Relaxed structures: PtPdSnSi

Biaxial strain was applied to PtPdSnSi in the (010) plane. Positive strain is tensile. Indices refer to the conventional cell of the ordered crystal (Pmc21). The atoms and the rest of the lattice relaxed, so that the only stress is the imposed one.

PtPdSnSi (Pmc21), relaxed in PBEsol (VASP):
{"group": "Pmc2_1", "cell": {"a": 3.705, "b": 6.424, "c": 5.768}, "sites": [["Pd", "2a", 0, 0.0972, 0.481], ["Pt", "2b", 0.5, 0.4544, 0.4985], ["Si", "2a", 0, 0.3632, 0.1971], ["Sn", "2b", 0.5, 0.1553, 0.8234]]}

PtPdSnSi (Pmc21), -0.5% biaxial strain in the (010) plane, relaxed in PBEsol (VASP):
{"group": "Pmc2_1", "cell": {"a": 3.685, "b": 6.462, "c": 5.743}, "sites": [["Pd", "2a", 0, 0.0968, 0.4804], ["Pt", "2b", 0.5, 0.4536, 0.498], ["Si", "2a", 0, 0.3624, 0.1971], ["Sn", "2b", 0.5, 0.1568, 0.8245]]}

PtPdSnSi (Pmc21), -1% biaxial strain in the (010) plane, relaxed in PBEsol (VASP):
{"group": "Pmc2_1", "cell": {"a": 3.666, "b": 6.502, "c": 5.714}, "sites": [["Pd", "2a", 0, 0.0965, 0.4799], ["Pt", "2b", 0.5, 0.4527, 0.4973], ["Si", "2a", 0, 0.3617, 0.197], ["Sn", "2b", 0.5, 0.1584, 0.8258]]}

PtPdSnSi (Pmc21), -1.5% biaxial strain in the (010) plane, relaxed in PBEsol (VASP):
{"group": "Pmc2_1", "cell": {"a": 3.648, "b": 6.542, "c": 5.685}, "sites": [["Pd", "2a", 0, 0.0963, 0.4792], ["Pt", "2b", 0.5, 0.4519, 0.4968], ["Si", "2a", 0, 0.3611, 0.197], ["Sn", "2b", 0.5, 0.1598, 0.827]]}

PtPdSnSi (Pmc21), -1.5% biaxial strain in the (010) plane, other dimensions held, relaxed in PBEsol (VASP):
{"group": "Pmc2_1", "cell": {"a": 3.648, "b": 6.423, "c": 5.685}, "sites": [["Pd", "2a", 0, 0.0952, 0.4833], ["Pt", "2b", 0.5, 0.4511, 0.4955], ["Si", "2a", 0, 0.3587, 0.194], ["Sn", "2b", 0.5, 0.1584, 0.8272]]}
